Computed properties of Sc3GaSi (Pm-3m)

Sc3GaSi was modelled from Sc3GaC (Pm-3m) by replacing C by Si.

How was it computed?
Structure relaxed by PBE in the program GPAW. Relaxed separately: the machine-learned potential PET-OMAD-S and r2SCAN (VASP).

Computing times, on virtual CPUs of a shared server
Method | k-points | One run
PBE (GPAW) | 9×9×9 | 71 s on 2 CPUs
r2SCAN (VASP) | 9×9×9 | not given
PET-OMAD-S | n/a | under 1 s on 1 CPU
One run is the wall time to compute the 5-atom cell from scratch, at fixed geometry with those k-points, plus any analysis of its bands, orbitals and charges, which differs between methods.

A machine-learned potential finds that this structure, once disturbed, distorts and gains at least 263 meV per atom. The density of states is a broadened average over interpolated bands, and can be 20% or more from the value at the Fermi level itself. The orbitals' densities at the program's own Fermi level add up to more than the PBE density of states. Two such values in three are over 10% too low, and some by half.

Where are the atoms?
The crystal is cubic (Pm-3m). Its primitive cell in JSON:
{"lattice_angstrom": [[4.9668, 0.0, 0.0], [0.0, 4.9668, 0.0], [0.0, 0.0, 4.9668]], "species": ["Si", "Sc", "Sc", "Sc", "Ga"], "fractional": [[0.5, 0.5, 0.5], [0.5, 0.0, 0.5], [0.0, 0.5, 0.5], [0.5, 0.5, 0.0], [0.0, 0.0, 0.0]]}

What does the calculation predict?
Formation energy (eV/atom): PBE gives −0.183, PET-OMAD-S gives −0.194, r2SCAN gives −0.222
Volume per atom (Å³): PBE gives 24.50, PET-OMAD-S gives 23.70, r2SCAN gives 24.37
Bulk modulus (GPa): PBE gives 59, PET-OMAD-S gives 60
Density of states at E_F (states/eV per atom): PBE gives 0.65, r2SCAN gives 0.44
Shear modulus (GPa): PBE gives 39, PET-OMAD-S gives 39
Debye temperature from elasticity (K): PBE gives 401, PET-OMAD-S gives 398
Highest phonon at Γ (cm⁻¹): PBE gives 470, PET-OMAD-S gives 487

It has no band gap in PBE, and the states at the Fermi level are mainly Sc d.

What is known of its stability?
At 0 K, PBE finds it unstable, with imaginary vibration at the zone centre (down to 29i cm⁻¹).